Relaxed structures: TaNbGa6

One point defect at a time was put into TaNbGa6: Ga vacancy (next to 8 Ga, 2 Nb and 2 Ta); Ga vacancy (next to 8 Ga, 1 Nb and 3 Ta). The perfect cell has 24 atoms. Its lattice was held, and the atoms relaxed.

A neutral Ga vacancy (next to 8 Ga, 2 Nb and 2 Ta) in TaNbGa6 (C2/m), 24-atom cell, relaxed in PBE (GPAW):
23
Lattice="4.7901 -5.7489 0.0037 -4.7901 -5.7489 -0.0037 3.0726 0 -7.0232" pbc="T T T"
Nb 3.049 -7.7 -6.996
Nb 3.049 -3.798 -6.996
Ga 5.009 -5.749 -6.241
Ga 0.29 -7.652 -6.149
Ga 0.29 -3.846 -6.149
Ga 2.307 -9.603 -5.276
Ga 2.305 -5.749 -5.282
Ga 2.307 -1.895 -5.276
Ga 4.315 -7.65 -4.384
Ga 4.315 -3.848 -4.384
Ga -0.401 -5.749 -4.287
Ta 1.56 -7.696 -3.538
Ta -3.24 -5.749 -3.503
Ta 1.56 -3.801 -3.538
Ga -1.154 -7.631 -2.595
Ga 3.432 -5.749 -2.618
Ga -1.154 -3.867 -2.595
Ga 0.766 -9.577 -1.748
Ga 0.766 -1.921 -1.748
Ga 2.694 -7.631 -0.917
Ga -1.898 -5.749 -0.895
Ga 2.694 -3.867 -0.917
Nb 4.778 -5.749 -0.009

A neutral Ga vacancy (next to 8 Ga, 1 Nb and 3 Ta) in TaNbGa6 (C2/m), 24-atom cell, relaxed in PBE (GPAW):
23
Lattice="4.7901 -5.7489 0.0037 -4.7901 -5.7489 -0.0037 3.0726 0 -7.0232" pbc="T T T"
Nb -1.694 -5.749 -6.965
Ga 0.292 -7.747 -6.165
Ga 0.292 -3.751 -6.165
Ga 5.086 -5.749 -6.141
Ga 2.304 -9.557 -5.299
Ga 2.304 -1.941 -5.299
Ga 2.407 -5.749 -5.135
Ga -0.448 -5.749 -4.421
Ga 4.256 -7.568 -4.273
Ga 4.256 -3.93 -4.273
Ta 1.485 -7.721 -3.516
Ta -3.191 -5.749 -3.548
Ta 1.485 -3.777 -3.516
Ga -1.251 -7.627 -2.62
Ga -1.251 -3.871 -2.62
Ga 0.644 -9.671 -1.788
Ga 0.952 -5.749 -1.762
Ga 0.644 -1.827 -1.788
Ga 2.819 -7.571 -0.992
Ga 2.819 -3.927 -0.992
Ga -1.996 -5.749 -0.821
Nb -0.004 -7.643 -0.022
Nb -0.004 -3.855 -0.022
